Orthorhombic RbKAu2S2 from first principles

The starting structure is a calculated one from the Open Quantum Materials Database.

Structure relaxed by HSE06 in our DFT code. Relaxed separately: the machine-learned potential SevenNet-0, PBEsol (our DFT code) and PBEsol+D3 (GPAW).

Computing times, on virtual CPUs of a shared AMD EPYC server
Method | k-points | One run
HSE06 (our DFT code) | 4×6×6 | 1.9 min on 2 CPUs
HSE06 (VASP) | 2×3×3 | not given
PBEsol (our DFT code) | 4×6×6 | 35 s on 1 CPU
r2SCAN (our DFT code) | 4×6×6 | 64 s on 1 CPU
PBEsol+D3 (GPAW) | 4×6×6 | not given
mBJ (VASP) | 4×6×6 | not given
M11 (VASP) | 3×3×3 | not given
SevenNet-0 | n/a | under 1 s on 1 CPU
One run is the wall time to compute the 6-atom cell from scratch, at fixed geometry with those k-points, plus any analysis of its bands, orbitals and charges, which differs between methods. Semilocal runs correct the energies, forces and stresses of HSE06 (VASP) for a coarse k-mesh, and a single run's time leaves them out.

The formation energy's elemental references include the S8 molecule.

data_RbKAu2S2
_symmetry_space_group_name_H-M 'Amm2'
_symmetry_Int_Tables_number 38
_cell_length_a 6.965
_cell_length_b 6.554
_cell_length_c 8.008
_cell_angle_alpha 90
_cell_angle_beta 90
_cell_angle_gamma 90
loop_
_atom_site_label
_atom_site_fract_x
_atom_site_fract_y
_atom_site_fract_z
S1 0 0 0.5661
S2 0.5 0 0.1851
K1 0.5 0 0.7451
Rb1 0 0 0.995
Au1 0.2506 0 0.376

At 0 K, PBEsol finds no imaginary vibration at the zone centre, though SevenNet-0 finds a vibration that is very soft or unstable.

Property | Method and value
Formation energy (eV/atom) | HSE06 gives −0.828, SevenNet-0 gives −0.780, PBEsol gives −0.732, PBEsol+D3 gives −0.707
Mean static permittivity | PBEsol gives 9.8
Bulk modulus (GPa) | SevenNet-0 gives 9, PBEsol gives 15
Mean electronic permittivity | PBEsol gives 4.71
Shear modulus (GPa) | SevenNet-0 gives 3, PBEsol gives 7